Relaxed structures: ZrMoN2

One point defect at a time was put into ZrMoN2: Mo vacancy (6-fold site); Zr-on-Mo antisite (6-fold site). The perfect cell has 36 atoms. Its lattice was held, and the atoms relaxed.

ZrMoN2 (P31m), relaxed in PBEsol:
{"group": "P31m", "cell": {"a": 5.224, "c": 5.824}, "sites": [["Mo", "1a", 0, 0, 0.4965], ["Mo", "2b", "1/3", "2/3", 0.2505], ["N", "3c", 0, 0.5943, 0.0159], ["N", "3c", 0, 0.6166, 0.4867], ["Zr", "1a", 0, 0, 0.0022], ["Zr", "2b", "1/3", "2/3", 0.7462]]}

ZrMoN2 (P31m), relaxed in r2SCAN+rVV10:
{"group": "P31m", "cell": {"a": 5.249, "c": 5.85}, "sites": [["Mo", "1a", 0, 0, 0.5008], ["Mo", "2b", "1/3", "2/3", 0.7497], ["N", "3c", 0, 0.383, 0.5129], ["N", "3c", 0, 0.4046, 0.9845], ["Zr", "1a", 0, 0, 0.9993], ["Zr", "2b", "1/3", "2/3", 0.2542]]}

A neutral Mo vacancy (6-fold site) in ZrMoN2 (P31m), 36-atom cell, relaxed in r2SCAN:
{"group": "R3", "cell": {"a": 9.113, "c": 17.575}, "sites": [["Mo", "3a", 0, 0, 0.0859], ["Mo", "3a", 0, 0, 0.7472], ["Mo", "9b", 0.0004, 0.667, 0.4999], ["Mo", "9b", 0.006, 0.3389, 0.4158], ["N", "9b", 0.0618, 0.2105, 0.3349], ["N", "9b", 0.0618, 0.1972, 0.0074], ["N", "9b", 0.071, 0.1983, 0.6698], ["N", "9b", 0.0781, 0.208, 0.1634], ["N", "9b", 0.0805, 0.2042, 0.8282], ["N", "9b", 0.0886, 0.2215, 0.497], ["Zr", "3a", 0, 0, 0.2601], ["Zr", "3a", 0, 0, 0.5708], ["Zr", "3a", 0, 0, 0.9164], ["Zr", "9b", 0.0015, 0.6744, 0.3359], ["Zr", "9b", 0.0053, 0.3368, 0.582]]}

A neutral Mo vacancy (6-fold site) in ZrMoN2 (P31m), 36-atom cell, relaxed in PBEsol:
{"group": "R3", "cell": {"a": 9.048, "c": 17.471}, "sites": [["Mo", "3a", 0, 0, 0.4139], ["Mo", "3a", 0, 0, 0.7526], ["Mo", "9b", 0.0005, 0.6672, 0.1659], ["Mo", "9b", 0.0052, 0.338, 0.0825], ["N", "9b", 0.0595, 0.2085, 0.0021], ["N", "9b", 0.0613, 0.1966, 0.6742], ["N", "9b", 0.0701, 0.1981, 0.3366], ["N", "9b", 0.0774, 0.2076, 0.8299], ["N", "9b", 0.0799, 0.2039, 0.4947], ["N", "9b", 0.0875, 0.2205, 0.1633], ["Zr", "3a", 0, 0, 0.2383], ["Zr", "3a", 0, 0, 0.5831], ["Zr", "3a", 0, 0, 0.9259], ["Zr", "9b", 0.0015, 0.6753, 0.003], ["Zr", "9b", 0.0058, 0.3372, 0.2488]]}

A neutral Mo vacancy (6-fold site) in ZrMoN2 (P31m), 36-atom cell, relaxed in r2SCAN+rVV10:
{"group": "R3", "cell": {"a": 9.092, "c": 17.55}, "sites": [["Mo", "3a", 0, 0, 0.0859], ["Mo", "3a", 0, 0, 0.7472], ["Mo", "9b", 0.0001, 0.6663, 0.1665], ["Mo", "9b", 0.0059, 0.3387, 0.4158], ["N", "9b", 0.0609, 0.2097, 0.3351], ["N", "9b", 0.0616, 0.197, 0.0074], ["N", "9b", 0.0708, 0.1982, 0.6698], ["N", "9b", 0.0777, 0.2077, 0.1634], ["N", "9b", 0.0803, 0.2041, 0.8282], ["N", "9b", 0.0881, 0.221, 0.4968], ["Zr", "3a", 0, 0, 0.2599], ["Zr", "3a", 0, 0, 0.5709], ["Zr", "3a", 0, 0, 0.9164], ["Zr", "9b", 0.0014, 0.6747, 0.3359], ["Zr", "9b", 0.0054, 0.3369, 0.582]]}

A neutral Zr-on-Mo antisite (6-fold site) in ZrMoN2 (P31m), 36-atom cell, relaxed in r2SCAN:
{"group": "R3", "cell": {"a": 9.113, "c": 17.575}, "sites": [["Mo", "3a", 0, 0, 0.0834], ["Mo", "3a", 0, 0, 0.7502], ["Mo", "9b", 0.0008, 0.3352, 0.4168], ["Mo", "9b", 0.0013, 0.6679, 0.8328], ["N", "9b", 0.0625, 0.1974, 0.0055], ["N", "9b", 0.0653, 0.2041, 0.3349], ["N", "9b", 0.066, 0.1987, 0.6723], ["N", "9b", 0.0787, 0.2051, 0.829], ["N", "9b", 0.0792, 0.2065, 0.1622], ["N", "9b", 0.0805, 0.2105, 0.4983], ["Zr", "3a", 0, 0, 0.2476], ["Zr", "3a", 0, 0, 0.4164], ["Zr", "3a", 0, 0, 0.583], ["Zr", "3a", 0, 0, 0.9156], ["Zr", "9b", 0.0007, 0.6674, 0.0007], ["Zr", "9b", 0.0014, 0.3334, 0.582]]}

A neutral Zr-on-Mo antisite (6-fold site) in ZrMoN2 (P31m), 36-atom cell, relaxed in PBEsol:
{"group": "R3", "cell": {"a": 9.048, "c": 17.471}, "sites": [["Mo", "3a", 0, 0, 0.4169], ["Mo", "3a", 0, 0, 0.7502], ["Mo", "9b", 0.0004, 0.3322, 0.4168], ["Mo", "9b", 0.0014, 0.668, 0.4988], ["N", "9b", 0.0615, 0.197, 0.6724], ["N", "9b", 0.0645, 0.2039, 0.0017], ["N", "9b", 0.0649, 0.1982, 0.3391], ["N", "9b", 0.0779, 0.2047, 0.4955], ["N", "9b", 0.0784, 0.2064, 0.8287], ["N", "9b", 0.0803, 0.2105, 0.1648], ["Zr", "3a", 0, 0, 0.0832], ["Zr", "3a", 0, 0, 0.2496], ["Zr", "3a", 0, 0, 0.5824], ["Zr", "3a", 0, 0, 0.9146], ["Zr", "9b", 0, 0.666, 0.3344], ["Zr", "9b", 0.0016, 0.3336, 0.2488]]}

A neutral Zr-on-Mo antisite (6-fold site) in ZrMoN2 (P31m), 36-atom cell, relaxed in r2SCAN+rVV10:
{"group": "R3", "cell": {"a": 9.092, "c": 17.55}, "sites": [["Mo", "3a", 0, 0, 0.0834], ["Mo", "3a", 0, 0, 0.7502], ["Mo", "9b", 0.0008, 0.3351, 0.4168], ["Mo", "9b", 0.0014, 0.668, 0.8328], ["N", "9b", 0.0622, 0.1973, 0.0056], ["N", "9b", 0.065, 0.204, 0.3349], ["N", "9b", 0.0657, 0.1986, 0.6723], ["N", "9b", 0.0784, 0.205, 0.829], ["N", "9b", 0.0788, 0.2064, 0.1622], ["N", "9b", 0.0803, 0.2104, 0.4982], ["Zr", "3a", 0, 0, 0.2477], ["Zr", "3a", 0, 0, 0.4164], ["Zr", "3a", 0, 0, 0.583], ["Zr", "3a", 0, 0, 0.9157], ["Zr", "9b", 0.0008, 0.6674, 0.0007], ["Zr", "9b", 0.0014, 0.3335, 0.582]]}
